Relaxed structures: In2AlSb3

Films of In2AlSb3 with (100) faces were cut to different thicknesses. Each has the bulk's composition, and bare surfaces. Indices refer to the conventional cell of the ordered crystal (I-4m2). On the cubic axes of the simpler crystal in which Al and In aren't told apart, (100) is of the type {110}. The in-plane lattice was held at the bulk's, and all atoms relaxed.

The (100) surface of In2AlSb3 (I-4m2), 4.5 Å film, relaxed in r2SCAN (VASP):
12
Lattice="4.5469 0 0 0 19.2712 0 0 0 15.265" pbc="T T F"
Sb 0 17.499 5.953
Sb 0 4.708 6.189
Sb 0 10.777 6.461
In 2.273 16.374 7.166
In 2.273 3.458 7.267
Al 2.273 9.815 7.562
Al 0 0.18 7.703
In 0 13.094 7.998
In 0 6.739 8.099
Sb 2.273 1.141 8.804
Sb 2.273 14.344 9.076
Sb 2.273 7.863 9.312

The (100) surface of In2AlSb3 (I-4m2), 6.8 Å film, relaxed in r2SCAN (VASP):
18
Lattice="4.5469 0 0 0 19.2712 0 0 0 17.53" pbc="T T F"
Sb 0 4.895 6.167
Sb 0 11.095 6.209
Sb 0 17.861 6.299
In 2.273 3.427 6.907
Al 2.273 9.854 6.965
In 2.273 16.359 6.957
Sb 2.273 1.277 8.765
In 0 6.138 8.765
Sb 2.273 7.887 8.765
In 0 12.43 8.765
Sb 2.273 14.17 8.765
Al 0 19.008 8.765
In 2.273 3.427 10.623
Al 2.273 9.854 10.565
In 2.273 16.359 10.573
Sb 0 17.861 11.231
Sb 0 11.095 11.321
Sb 0 4.895 11.363

The (100) surface of In2AlSb3 (I-4m2), 9.1 Å film, relaxed in r2SCAN (VASP):
24
Lattice="4.5469 0 0 0 19.2712 0 0 0 19.795" pbc="T T F"
Sb 0 4.939 6.163
Sb 0 11.014 6.178
Sb 0 17.875 6.216
In 2.273 3.539 7.039
In 2.273 16.457 7.043
Al 2.273 9.877 7.092
In 0 12.561 8.578
Al 0 19.131 8.586
In 0 6.287 8.67
Sb 2.273 1.349 8.801
Sb 2.273 14.252 8.774
Sb 2.273 7.983 8.951
Sb 0 17.619 10.844
Sb 0 4.617 11.021
Sb 0 10.984 10.994
In 2.273 15.922 11.125
In 2.273 2.925 11.217
Al 2.273 9.496 11.209
Al 0 0.241 12.703
In 0 6.822 12.752
In 0 13.174 12.756
Sb 2.273 1.378 13.617
Sb 2.273 8.239 13.579
Sb 2.273 14.575 13.632
